Cubic V3Mn3C from first principles

The starting structure is that of W3Mn3C (Fd-3m), with W replaced by V.

VASP relaxed the atoms and the lattice in PBE, with PBE PAW potentials (C, V_pv, Mn_pv), a 520 eV cutoff, Gaussian smearing of 0.1 eV and 4×4×4 k-points along the computed cell's own vectors. The spins are collinear and spin–orbit coupling is left out, so no moment has an orbital part. An atom's moment is the part within a sphere round it, so the atoms' moments needn't add up to the cell's. In a test, such moments on V to Ni lay typically 0.2 to 0.4 μB from measured ordered moments. In a test, a search of spin orders like the one below ended with antiparallel spins for three in four known antiferromagnets, and with parallel ones for seven in eight ferromagnets.

Computing times, on virtual CPUs of a shared Intel Xeon server
Method | k-points | Work | Runs | Total CPU time
PBE (VASP) | 4×4×4 | 1 cell of 28 atoms, relaxed | 4 | 4 h
A total includes any relaxation, mostly from another method's geometry, and further runs for band edges, spin states, other properties or references, whose cells and meshes can differ.

The PBE formation energy is against the pure elements, each relaxed by the same method, and has no fitted corrections. In a test on known compounds, such values lay typically 0.05 eV per atom from measured enthalpies, and over 0.18 in one case of ten. It doesn't show whether the crystal is stable against other compounds.

Net spin moment of the 28-atom cell: PBE gives 8.40 μB
Formation energy: PBE gives −0.247 eV/atom
Volume: PBE gives 11.29 Å³ per atom

In PBE the state given has parallel spins, and no gap or one of under 0.1 eV. Its spins started with sizes of 2.5 μB on V and 4 μB on Mn. The crystal was first relaxed from a start with parallel spins, and two other patterns of signs were then tried at that geometry. The first state is the one given. The nearest other had antiparallel spins that cancel, and lay 20 meV per atom of Mn above it. An order that wasn't tried may lie lower. The relaxation kept the symmetry of the atoms and their starting spins. Any distortions of under 0.02 Å were then averaged out.

The crystal is cubic, Fd-3m (No. 227, origin choice 1), with a = 10.813 Å. These and the sites are of the conventional cell, and the computed one has 28 atoms.

Element | Site | Position | Spin moment in PBE (μB)
C | 16c | 0.1250, 0.1250, 0.1250 | 0.02
V | 48f | 0, 0, 0.1909 | −0.14
Mn | 16d | 0.1250, 0.1250, 0.6250 | 0.28
Mn | 32e | 0.0817, 0.0817, 0.4183 | 1.12